Relaxed structures: Ca2Ag2SeTeF2

In Ca2Ag2SeTeF2, every Ag atom was replaced by Li, Na or Au. Each began in the structure of Ca2Ag2SeTeF2, and the atoms and the lattice relaxed within its symmetry.

Ca2Ag2SeTeF2 (P4mm), relaxed in r2SCAN (our DFT code):
{"group": "P4mm", "cell": {"a": 4.071, "c": 9.451}, "sites": [["Ag", "2c", 0, 0.5, 0.0005], ["Ca", "1a", 0, 0, 0.3462], ["Ca", "1b", 0.5, 0.5, 0.6081], ["F", "2c", 0, 0.5, 0.4795], ["Se", "1b", 0.5, 0.5, 0.202], ["Te", "1a", 0, 0, 0.782]]}

Ca2Ag2SeTeF2 (P4mm), relaxed in LDA (GPAW):
{"group": "P4mm", "cell": {"a": 3.985, "c": 9.114}, "sites": [["Ag", "2c", 0, 0.5, 0.0011], ["Ca", "1a", 0, 0, 0.3428], ["Ca", "1b", 0.5, 0.5, 0.6098], ["F", "2c", 0, 0.5, 0.4791], ["Se", "1b", 0.5, 0.5, 0.2035], ["Te", "1a", 0, 0, 0.7816]]}

Ca2Ag2SeTeF2 (P4mm), relaxed in vdW-DF3-opt2 (Quantum ESPRESSO):
{"group": "P4mm", "cell": {"a": 4.05, "c": 9.361}, "sites": [["Ag", "2c", 0, 0.5, 0.0013], ["Ca", "1a", 0, 0, 0.343], ["Ca", "1b", 0.5, 0.5, 0.6099], ["F", "2c", 0, 0.5, 0.4792], ["Se", "1b", 0.5, 0.5, 0.2035], ["Te", "1a", 0, 0, 0.7808]]}

Ca2Ag2SeTeF2 (P4mm), relaxed in r2SCAN+rVV10 (our DFT code):
{"group": "P4mm", "cell": {"a": 4.05, "c": 9.375}, "sites": [["Ag", "2c", 0, 0.5, 0.0006], ["Ca", "1a", 0, 0, 0.3453], ["Ca", "1b", 0.5, 0.5, 0.6085], ["F", "2c", 0, 0.5, 0.4794], ["Se", "1b", 0.5, 0.5, 0.2031], ["Te", "1a", 0, 0, 0.7812]]}

Ca2Ag2SeTeF2 (P4mm), relaxed in HISS (our DFT code):
{"group": "P4mm", "cell": {"a": 4.094, "c": 9.419}, "sites": [["Ag", "2c", 0, 0.5, 0.0003], ["Ca", "1a", 0, 0, 0.3473], ["Ca", "1b", 0.5, 0.5, 0.6079], ["F", "2c", 0, 0.5, 0.4796], ["Se", "1b", 0.5, 0.5, 0.1992], ["Te", "1a", 0, 0, 0.784]]}

Ca2Ag2SeTeF2 (P4mm), relaxed in vdW-DF (SIESTA):
{"group": "P4mm", "cell": {"a": 4.189, "c": 9.758}, "sites": [["Ag", "2c", 0, 0.5, 0.0001], ["Ca", "1a", 0, 0, 0.3459], ["Ca", "1b", 0.5, 0.5, 0.6083], ["F", "2c", 0, 0.5, 0.4799], ["Se", "1b", 0.5, 0.5, 0.2062], ["Te", "1a", 0, 0, 0.7778]]}

Ca2Li2SeTeF2 (P4mm), relaxed in PBEsol (our DFT code):
{"group": "P4mm", "cell": {"a": 4.001, "c": 8.987}, "sites": [["Ca", "1a", 0, 0, 0.3432], ["Ca", "1b", 0.5, 0.5, 0.6172], ["F", "2c", 0, 0.5, 0.479], ["Li", "2c", 0, 0.5, 0.0021], ["Se", "1b", 0.5, 0.5, 0.1754], ["Te", "1a", 0, 0, 0.8003]]}

Ca2Li2SeTeF2 (P4mm), relaxed in LDA (GPAW):
{"group": "P4mm", "cell": {"a": 3.949, "c": 8.847}, "sites": [["Ca", "1a", 0, 0, 0.3431], ["Ca", "1b", 0.5, 0.5, 0.6164], ["F", "2c", 0, 0.5, 0.4789], ["Li", "2c", 0, 0.5, 0.0022], ["Se", "1b", 0.5, 0.5, 0.1773], ["Te", "1a", 0, 0, 0.7992]]}

Ca2Li2SeTeF2 (P4mm), relaxed in vdW-DF3-opt2 (Quantum ESPRESSO):
{"group": "P4mm", "cell": {"a": 4.014, "c": 9.017}, "sites": [["Ca", "1a", 0, 0, 0.3426], ["Ca", "1b", 0.5, 0.5, 0.6178], ["F", "2c", 0, 0.5, 0.4789], ["Li", "2c", 0, 0.5, 0.0022], ["Se", "1b", 0.5, 0.5, 0.1747], ["Te", "1a", 0, 0, 0.8009]]}

Ca2Li2SeTeF2 (P4mm), relaxed in r2SCAN+rVV10 (our DFT code):
{"group": "P4mm", "cell": {"a": 4.02, "c": 9.005}, "sites": [["Ca", "1a", 0, 0, 0.3438], ["Ca", "1b", 0.5, 0.5, 0.6164], ["F", "2c", 0, 0.5, 0.4789], ["Li", "2c", 0, 0.5, 0.0021], ["Se", "1b", 0.5, 0.5, 0.1751], ["Te", "1a", 0, 0, 0.8009]]}

Ca2Li2SeTeF2 (P4mm), relaxed in HSE06 (our DFT code):
{"group": "P4mm", "cell": {"a": 4.037, "c": 9.093}, "sites": [["Ca", "1a", 0, 0, 0.3435], ["Ca", "1b", 0.5, 0.5, 0.6175], ["F", "2c", 0, 0.5, 0.479], ["Li", "2c", 0, 0.5, 0.0019], ["Se", "1b", 0.5, 0.5, 0.1725], ["Te", "1a", 0, 0, 0.8029]]}

Ca2Li2SeTeF2 (P4mm), relaxed in HISS (our DFT code):
{"group": "P4mm", "cell": {"a": 4.035, "c": 9.083}, "sites": [["Ca", "1a", 0, 0, 0.3443], ["Ca", "1b", 0.5, 0.5, 0.6166], ["F", "2c", 0, 0.5, 0.479], ["Li", "2c", 0, 0.5, 0.0019], ["Se", "1b", 0.5, 0.5, 0.1729], ["Te", "1a", 0, 0, 0.8027]]}

Ca2Li2SeTeF2 (P4mm), relaxed in vdW-DF (SIESTA):
{"group": "P4mm", "cell": {"a": 4.132, "c": 9.295}, "sites": [["Ca", "1a", 0, 0, 0.3432], ["Ca", "1b", 0.5, 0.5, 0.619], ["F", "2c", 0, 0.5, 0.4794], ["Li", "2c", 0, 0.5, 0.0013], ["Se", "1b", 0.5, 0.5, 0.173], ["Te", "1a", 0, 0, 0.8016]]}

Ca2Na2SeTeF2 (P4mm), relaxed in PBEsol (our DFT code):
{"group": "P4mm", "cell": {"a": 4.151, "c": 9.529}, "sites": [["Ca", "1a", 0, 0, 0.3606], ["Ca", "1b", 0.5, 0.5, 0.6027], ["F", "2c", 0, 0.5, 0.4796], ["Na", "2c", 0, 0.5, 0.0006], ["Se", "1b", 0.5, 0.5, 0.2026], ["Te", "1a", 0, 0, 0.7718]]}

Ca2Na2SeTeF2 (P4mm), relaxed in LDA (GPAW):
{"group": "P4mm", "cell": {"a": 4.088, "c": 9.359}, "sites": [["Ca", "1a", 0, 0, 0.3602], ["Ca", "1b", 0.5, 0.5, 0.6022], ["F", "2c", 0, 0.5, 0.4796], ["Na", "2c", 0, 0.5, 0.0007], ["Se", "1b", 0.5, 0.5, 0.2038], ["Te", "1a", 0, 0, 0.7714]]}

Ca2Na2SeTeF2 (P4mm), relaxed in vdW-DF3-opt2 (Quantum ESPRESSO):
{"group": "P4mm", "cell": {"a": 4.163, "c": 9.567}, "sites": [["Ca", "1a", 0, 0, 0.3598], ["Ca", "1b", 0.5, 0.5, 0.6035], ["F", "2c", 0, 0.5, 0.4796], ["Na", "2c", 0, 0.5, 0.0007], ["Se", "1b", 0.5, 0.5, 0.2019], ["Te", "1a", 0, 0, 0.7725]]}

Ca2Na2SeTeF2 (P4mm), relaxed in r2SCAN+rVV10 (our DFT code):
{"group": "P4mm", "cell": {"a": 4.163, "c": 9.524}, "sites": [["Ca", "1a", 0, 0, 0.3604], ["Ca", "1b", 0.5, 0.5, 0.6025], ["F", "2c", 0, 0.5, 0.4795], ["Na", "2c", 0, 0.5, 0.0007], ["Se", "1b", 0.5, 0.5, 0.2011], ["Te", "1a", 0, 0, 0.7736]]}

Ca2Na2SeTeF2 (P4mm), relaxed in HSE06 (our DFT code):
{"group": "P4mm", "cell": {"a": 4.184, "c": 9.648}, "sites": [["Ca", "1a", 0, 0, 0.3603], ["Ca", "1b", 0.5, 0.5, 0.6037], ["F", "2c", 0, 0.5, 0.4797], ["Na", "2c", 0, 0.5, 0.0005], ["Se", "1b", 0.5, 0.5, 0.1989], ["Te", "1a", 0, 0, 0.7751]]}

Ca2Na2SeTeF2 (P4mm), relaxed in HISS (our DFT code):
{"group": "P4mm", "cell": {"a": 4.182, "c": 9.627}, "sites": [["Ca", "1a", 0, 0, 0.361], ["Ca", "1b", 0.5, 0.5, 0.6026], ["F", "2c", 0, 0.5, 0.4796], ["Na", "2c", 0, 0.5, 0.0006], ["Se", "1b", 0.5, 0.5, 0.199], ["Te", "1a", 0, 0, 0.7752]]}

Ca2Na2SeTeF2 (P4mm), relaxed in vdW-DF (SIESTA):
{"group": "P4mm", "cell": {"a": 4.272, "c": 9.864}, "sites": [["Ca", "1a", 0, 0, 0.359], ["Ca", "1b", 0.5, 0.5, 0.6057], ["F", "2c", 0, 0.5, 0.48], ["Na", "2c", 0, 0.5, 0], ["Se", "1b", 0.5, 0.5, 0.1974], ["Te", "1a", 0, 0, 0.7761]]}

Ca2Au2SeTeF2 (P4mm), unstable to distortion according to a learned potential, relaxed in PBEsol (our DFT code):
{"group": "P4mm", "cell": {"a": 4.01, "c": 9.362}, "sites": [["Au", "2c", 0, 0.5, 0.0014], ["Ca", "1a", 0, 0, 0.3388], ["Ca", "1b", 0.5, 0.5, 0.609], ["F", "2c", 0, 0.5, 0.4793], ["Se", "1b", 0.5, 0.5, 0.2088], ["Te", "1a", 0, 0, 0.7804]]}

Ca2Au2SeTeF2 (P4mm), unstable to distortion according to a learned potential, relaxed in LDA (GPAW):
{"group": "P4mm", "cell": {"a": 3.977, "c": 9.192}, "sites": [["Au", "2c", 0, 0.5, 0.0009], ["Ca", "1a", 0, 0, 0.3396], ["Ca", "1b", 0.5, 0.5, 0.6084], ["F", "2c", 0, 0.5, 0.4794], ["Se", "1b", 0.5, 0.5, 0.2119], ["Te", "1a", 0, 0, 0.7777]]}

Ca2Au2SeTeF2 (P4mm), unstable to distortion according to a learned potential, relaxed in vdW-DF3-opt2 (Quantum ESPRESSO):
{"group": "P4mm", "cell": {"a": 4.017, "c": 9.496}, "sites": [["Au", "2c", 0, 0.5, 0.001], ["Ca", "1a", 0, 0, 0.3395], ["Ca", "1b", 0.5, 0.5, 0.6084], ["F", "2c", 0, 0.5, 0.4796], ["Se", "1b", 0.5, 0.5, 0.2116], ["Te", "1a", 0, 0, 0.7776]]}

Ca2Au2SeTeF2 (P4mm), unstable to distortion according to a learned potential, relaxed in r2SCAN+rVV10 (our DFT code):
{"group": "P4mm", "cell": {"a": 4.014, "c": 9.476}, "sites": [["Au", "2c", 0, 0.5, 0.9999], ["Ca", "1a", 0, 0, 0.3412], ["Ca", "1b", 0.5, 0.5, 0.6078], ["F", "2c", 0, 0.5, 0.48], ["Se", "1b", 0.5, 0.5, 0.2104], ["Te", "1a", 0, 0, 0.7791]]}

Ca2Au2SeTeF2 (P4mm), unstable to distortion according to a learned potential, relaxed in HSE06 (our DFT code):
{"group": "P4mm", "cell": {"a": 4.063, "c": 9.483}, "sites": [["Au", "2c", 0, 0.5, 0.0002], ["Ca", "1a", 0, 0, 0.3411], ["Ca", "1b", 0.5, 0.5, 0.6085], ["F", "2c", 0, 0.5, 0.4799], ["Se", "1b", 0.5, 0.5, 0.2054], ["Te", "1a", 0, 0, 0.7829]]}

Ca2Au2SeTeF2 (P4mm), unstable to distortion according to a learned potential, relaxed in HISS (our DFT code):
{"group": "P4mm", "cell": {"a": 4.062, "c": 9.456}, "sites": [["Au", "2c", 0, 0.5, 0], ["Ca", "1a", 0, 0, 0.3423], ["Ca", "1b", 0.5, 0.5, 0.6078], ["F", "2c", 0, 0.5, 0.48], ["Se", "1b", 0.5, 0.5, 0.2047], ["Te", "1a", 0, 0, 0.7834]]}

Ca2Au2SeTeF2 (P4mm), unstable to distortion according to a learned potential, relaxed in vdW-DF (SIESTA):
{"group": "P4mm", "cell": {"a": 4.158, "c": 9.832}, "sites": [["Au", "2c", 0, 0.5, 0.0005], ["Ca", "1a", 0, 0, 0.3403], ["Ca", "1b", 0.5, 0.5, 0.6071], ["F", "2c", 0, 0.5, 0.4802], ["Se", "1b", 0.5, 0.5, 0.2154], ["Te", "1a", 0, 0, 0.7738]]}

Ca2Au2SeTeF2 (P4mm), held on the lattice of Ca2Ag2SeTeF2, relaxed in r2SCAN (our DFT code):
{"group": "P4mm", "cell": {"a": 4.07, "c": 9.45}, "sites": [["Au", "2c", 0, 0.5, 0.9998], ["Ca", "1a", 0, 0, 0.3415], ["Ca", "1b", 0.5, 0.5, 0.6066], ["F", "2c", 0, 0.5, 0.4802], ["Se", "1b", 0.5, 0.5, 0.2094], ["Te", "1a", 0, 0, 0.7806]]}

Ca2Au2SeTeF2 (P4mm), held on the lattice of Ca2Ag2SeTeF2, relaxed in PBEsol (our DFT code):
{"group": "P4mm", "cell": {"a": 4.041, "c": 9.255}, "sites": [["Au", "2c", 0, 0.5, 0.0018], ["Ca", "1a", 0, 0, 0.3381], ["Ca", "1b", 0.5, 0.5, 0.6088], ["F", "2c", 0, 0.5, 0.4792], ["Se", "1b", 0.5, 0.5, 0.2088], ["Te", "1a", 0, 0, 0.7806]]}

Ca2Au2SeTeF2 (P4mm), held on the lattice of Ca2Ag2SeTeF2, relaxed in LDA (GPAW):
{"group": "P4mm", "cell": {"a": 3.985, "c": 9.113}, "sites": [["Au", "2c", 0, 0.5, 0.0011], ["Ca", "1a", 0, 0, 0.339], ["Ca", "1b", 0.5, 0.5, 0.6086], ["F", "2c", 0, 0.5, 0.4794], ["Se", "1b", 0.5, 0.5, 0.2124], ["Te", "1a", 0, 0, 0.7772]]}

Ca2Au2SeTeF2 (P4mm), held on the lattice of Ca2Ag2SeTeF2, relaxed in vdW-DF3-opt2 (Quantum ESPRESSO):
{"group": "P4mm", "cell": {"a": 4.05, "c": 9.361}, "sites": [["Au", "2c", 0, 0.5, 0.0015], ["Ca", "1a", 0, 0, 0.3385], ["Ca", "1b", 0.5, 0.5, 0.6081], ["F", "2c", 0, 0.5, 0.4794], ["Se", "1b", 0.5, 0.5, 0.2119], ["Te", "1a", 0, 0, 0.7777]]}

Ca2Au2SeTeF2 (P4mm), held on the lattice of Ca2Ag2SeTeF2, relaxed in r2SCAN+rVV10 (our DFT code):
{"group": "P4mm", "cell": {"a": 4.05, "c": 9.375}, "sites": [["Au", "2c", 0, 0.5, 0.0001], ["Ca", "1a", 0, 0, 0.3408], ["Ca", "1b", 0.5, 0.5, 0.6074], ["F", "2c", 0, 0.5, 0.48], ["Se", "1b", 0.5, 0.5, 0.2103], ["Te", "1a", 0, 0, 0.7795]]}

Ca2Au2SeTeF2 (P4mm), held on the lattice of Ca2Ag2SeTeF2, relaxed in HSE06 (our DFT code):
{"group": "P4mm", "cell": {"a": 4.097, "c": 9.43}, "sites": [["Au", "2c", 0, 0.5, 0.0004], ["Ca", "1a", 0, 0, 0.3409], ["Ca", "1b", 0.5, 0.5, 0.6077], ["F", "2c", 0, 0.5, 0.4799], ["Se", "1b", 0.5, 0.5, 0.2051], ["Te", "1a", 0, 0, 0.7838]]}

Ca2Au2SeTeF2 (P4mm), held on the lattice of Ca2Ag2SeTeF2, relaxed in HISS (our DFT code):
{"group": "P4mm", "cell": {"a": 4.095, "c": 9.417}, "sites": [["Au", "2c", 0, 0.5, 0.0001], ["Ca", "1a", 0, 0, 0.3422], ["Ca", "1b", 0.5, 0.5, 0.6069], ["F", "2c", 0, 0.5, 0.48], ["Se", "1b", 0.5, 0.5, 0.2043], ["Te", "1a", 0, 0, 0.7845]]}

Ca2Au2SeTeF2 (P4mm), held on the lattice of Ca2Ag2SeTeF2, relaxed in vdW-DF (SIESTA):
{"group": "P4mm", "cell": {"a": 4.189, "c": 9.758}, "sites": [["Au", "2c", 0, 0.5, 0.0008], ["Ca", "1a", 0, 0, 0.3397], ["Ca", "1b", 0.5, 0.5, 0.6064], ["F", "2c", 0, 0.5, 0.4803], ["Se", "1b", 0.5, 0.5, 0.2155], ["Te", "1a", 0, 0, 0.7746]]}
